Relaxed structures: H3PO4

Hydrostatic pressure was applied to H3PO4. The atoms and the lattice relaxed at each pressure.

H3PO4 (Cm), relaxed in HSE06+D3 (VASP):
{"group": "Cm", "cell": {"a": 6.117, "b": 6.255, "c": 4.494, "beta": 117.31}, "sites": [["H", "2a", 0.1239, 0.5, 0.9404], ["H", "4b", 0.0759, 0.181, 0.4123], ["O", "2a", 0.0707, 0, 0.7074], ["O", "2a", 0.1992, 0.5, 0.7913], ["O", "4b", 0.0797, 0.2011, 0.1967], ["P", "2a", 0.4877, 0.5, 0.967]]}

H3PO4 (Cm), relaxed in r2SCAN+D4 (VASP):
{"group": "Cm", "cell": {"a": 5.707, "b": 6.21, "c": 4.49, "beta": 118.78}, "sites": [["H", "2a", 0.0913, 0.5, 0.9139], ["H", "4b", 0.0787, 0.1837, 0.4169], ["O", "2a", 0.0911, 0, 0.7211], ["O", "2a", 0.179, 0.5, 0.7734], ["O", "4b", 0.0902, 0.203, 0.2052], ["P", "2a", 0.4935, 0.5, 0.9715]]}

H3PO4 (Cm), relaxed in LDA (SIESTA):
{"group": "Cm", "cell": {"a": 5.634, "b": 5.675, "c": 4.386, "beta": 117.05}, "sites": [["H", "2a", 0.097, 0.5, 0.9327], ["H", "4b", 0.0811, 0.188, 0.4296], ["O", "2a", 0.0932, 0, 0.7017], ["O", "2a", 0.177, 0.5, 0.7675], ["O", "4b", 0.086, 0.2226, 0.1998], ["P", "2a", 0.4915, 0.5, 0.9635]]}

H3PO4 (Cm), at 1 GPa, relaxed in HSE06+D3 (VASP):
{"group": "Cm", "cell": {"a": 5.718, "b": 6.348, "c": 4.486, "beta": 118.65}, "sites": [["H", "2a", 0.0918, 0.5, 0.9123], ["H", "4b", 0.0804, 0.1777, 0.4178], ["O", "2a", 0.0906, 0, 0.7219], ["O", "2a", 0.1805, 0.5, 0.774], ["O", "4b", 0.0881, 0.1978, 0.2044], ["P", "2a", 0.4929, 0.5, 0.9714]]}

H3PO4 (Cm), at 1 GPa, relaxed in rev-vdW-DF2 (VASP):
{"group": "Cm", "cell": {"a": 5.641, "b": 6.215, "c": 4.511, "beta": 118.86}, "sites": [["H", "2a", 0.0819, 0.5, 0.9061], ["H", "4b", 0.0787, 0.1847, 0.4194], ["O", "2a", 0.0988, 0, 0.7248], ["O", "2a", 0.174, 0.5, 0.767], ["O", "4b", 0.0925, 0.205, 0.2073], ["P", "2a", 0.4955, 0.5, 0.9728]]}

H3PO4 (Cm), at 1 GPa, relaxed in r2SCAN+D3(BJ) (VASP):
{"group": "Cm", "cell": {"a": 5.551, "b": 6.177, "c": 4.486, "beta": 119.56}, "sites": [["H", "2a", 0.0757, 0.5, 0.8998], ["H", "4b", 0.0792, 0.186, 0.4183], ["O", "2a", 0.1005, 0, 0.7284], ["O", "2a", 0.171, 0.5, 0.7659], ["O", "4b", 0.0953, 0.204, 0.2096], ["P", "2a", 0.4965, 0.5, 0.9742]]}

H3PO4 (Cm), at 1 GPa, relaxed in r2SCAN+D4 (VASP):
{"group": "Cm", "cell": {"a": 5.545, "b": 6.181, "c": 4.482, "beta": 119.45}, "sites": [["H", "2a", 0.0754, 0.5, 0.8995], ["H", "4b", 0.0793, 0.1855, 0.4186], ["O", "2a", 0.101, 0, 0.7283], ["O", "2a", 0.1712, 0.5, 0.7659], ["O", "4b", 0.095, 0.2038, 0.2094], ["P", "2a", 0.4965, 0.5, 0.9742]]}

H3PO4 (Cm), at 1 GPa, relaxed in LDA (SIESTA) (doubtful: it relaxed to a cell whose proportions differ from the given one's by over 8%):
{"group": "Cm", "cell": {"a": 5.533, "b": 5.669, "c": 4.382, "beta": 118.04}, "sites": [["H", "2a", 0.0877, 0.5, 0.9251], ["H", "4b", 0.082, 0.1894, 0.4308], ["O", "2a", 0.0968, 0, 0.7046], ["O", "2a", 0.1699, 0.5, 0.7618], ["O", "4b", 0.0906, 0.2227, 0.2031], ["P", "2a", 0.4931, 0.5, 0.9647]]}

H3PO4 (Cm), at 2 GPa, relaxed in HSE06+D3 (VASP):
{"group": "Cm", "cell": {"a": 5.607, "b": 6.267, "c": 4.475, "beta": 119.21}, "sites": [["H", "2a", 0.0819, 0.5, 0.9042], ["H", "4b", 0.0808, 0.1808, 0.4192], ["O", "2a", 0.0963, 0, 0.7254], ["O", "2a", 0.1747, 0.5, 0.7688], ["O", "4b", 0.0917, 0.2003, 0.2072], ["P", "2a", 0.4947, 0.5, 0.9728]]}

H3PO4 (Cm), at 2 GPa, relaxed in rev-vdW-DF2 (VASP):
{"group": "Cm", "cell": {"a": 5.536, "b": 6.159, "c": 4.501, "beta": 119.42}, "sites": [["H", "2a", 0.0714, 0.5, 0.897], ["H", "4b", 0.0787, 0.1875, 0.4204], ["O", "2a", 0.105, 0, 0.729], ["O", "2a", 0.1686, 0.5, 0.7619], ["O", "4b", 0.0964, 0.2067, 0.2104], ["P", "2a", 0.4976, 0.5, 0.9745]]}

H3PO4 (Cm), at 2 GPa, relaxed in r2SCAN+D3(BJ) (VASP):
{"group": "Cm", "cell": {"a": 5.472, "b": 6.115, "c": 4.476, "beta": 119.96}, "sites": [["H", "2a", 0.0677, 0.5, 0.8928], ["H", "4b", 0.0789, 0.1888, 0.4191], ["O", "2a", 0.1053, 0, 0.7315], ["O", "2a", 0.1671, 0.5, 0.7621], ["O", "4b", 0.0983, 0.206, 0.212], ["P", "2a", 0.4982, 0.5, 0.9755]]}

H3PO4 (Cm), at 2 GPa, relaxed in r2SCAN+D4 (VASP):
{"group": "Cm", "cell": {"a": 5.47, "b": 6.117, "c": 4.472, "beta": 119.86}, "sites": [["H", "2a", 0.0678, 0.5, 0.8931], ["H", "4b", 0.0792, 0.1884, 0.4194], ["O", "2a", 0.1054, 0, 0.7311], ["O", "2a", 0.1673, 0.5, 0.7622], ["O", "4b", 0.0979, 0.2058, 0.2117], ["P", "2a", 0.498, 0.5, 0.9754]]}

H3PO4 (Cm), at 2 GPa, relaxed in LDA (SIESTA) (doubtful: it relaxed to a cell whose proportions differ from the given one's by over 8%):
{"group": "Cm", "cell": {"a": 5.458, "b": 5.657, "c": 4.377, "beta": 118.72}, "sites": [["H", "2a", 0.0802, 0.5, 0.9183], ["H", "4b", 0.0824, 0.1906, 0.4318], ["O", "2a", 0.1002, 0, 0.7073], ["O", "2a", 0.1649, 0.5, 0.7572], ["O", "4b", 0.094, 0.223, 0.2058], ["P", "2a", 0.4945, 0.5, 0.9659]]}

H3PO4 (Cm), at 4 GPa, relaxed in HSE06+D3 (VASP):
{"group": "Cm", "cell": {"a": 5.459, "b": 6.13, "c": 4.455, "beta": 119.87}, "sites": [["H", "2a", 0.0678, 0.5, 0.8925], ["H", "4b", 0.0807, 0.1863, 0.4207], ["O", "2a", 0.1048, 0, 0.7305], ["O", "2a", 0.1674, 0.5, 0.762], ["O", "4b", 0.0969, 0.2045, 0.2113], ["P", "2a", 0.4975, 0.5, 0.975]]}

H3PO4 (Cm), at 4 GPa, relaxed in rev-vdW-DF2 (VASP):
{"group": "Cm", "cell": {"a": 5.419, "b": 6.039, "c": 4.481, "beta": 120.1}, "sites": [["H", "2a", 0.0596, 0.5, 0.8874], ["H", "4b", 0.0781, 0.193, 0.4214], ["O", "2a", 0.1114, 0, 0.7326], ["O", "2a", 0.1625, 0.5, 0.7564], ["O", "4b", 0.1015, 0.2106, 0.2142], ["P", "2a", 0.0001, 0, 0.9764]]}

H3PO4 (Cm), at 4 GPa, relaxed in r2SCAN+D3(BJ) (VASP):
{"group": "Cm", "cell": {"a": 5.376, "b": 5.999, "c": 4.457, "beta": 120.47}, "sites": [["H", "2a", 0.0578, 0.5, 0.8846], ["H", "4b", 0.0782, 0.194, 0.4199], ["O", "2a", 0.111, 0, 0.7346], ["O", "2a", 0.1623, 0.5, 0.7574], ["O", "4b", 0.1024, 0.2098, 0.2152], ["P", "2a", 0.0003, 0, 0.9772]]}

H3PO4 (Cm), at 4 GPa, relaxed in r2SCAN+D4 (VASP):
{"group": "Cm", "cell": {"a": 5.374, "b": 6.003, "c": 4.453, "beta": 120.4}, "sites": [["H", "2a", 0.0579, 0.5, 0.8848], ["H", "4b", 0.0785, 0.1935, 0.4202], ["O", "2a", 0.1109, 0, 0.7341], ["O", "2a", 0.1624, 0.5, 0.7576], ["O", "4b", 0.1022, 0.2096, 0.215], ["P", "2a", 0.0002, 0, 0.977]]}

H3PO4 (Cm), at 4 GPa, relaxed in LDA (SIESTA):
{"group": "Cm", "cell": {"a": 5.352, "b": 5.623, "c": 4.365, "beta": 119.51}, "sites": [["H", "2a", 0.0689, 0.5, 0.9083], ["H", "4b", 0.0826, 0.193, 0.4332], ["O", "2a", 0.1059, 0, 0.7113], ["O", "2a", 0.1585, 0.5, 0.7511], ["O", "4b", 0.0988, 0.2242, 0.2095], ["P", "2a", 0.4967, 0.5, 0.9678]]}
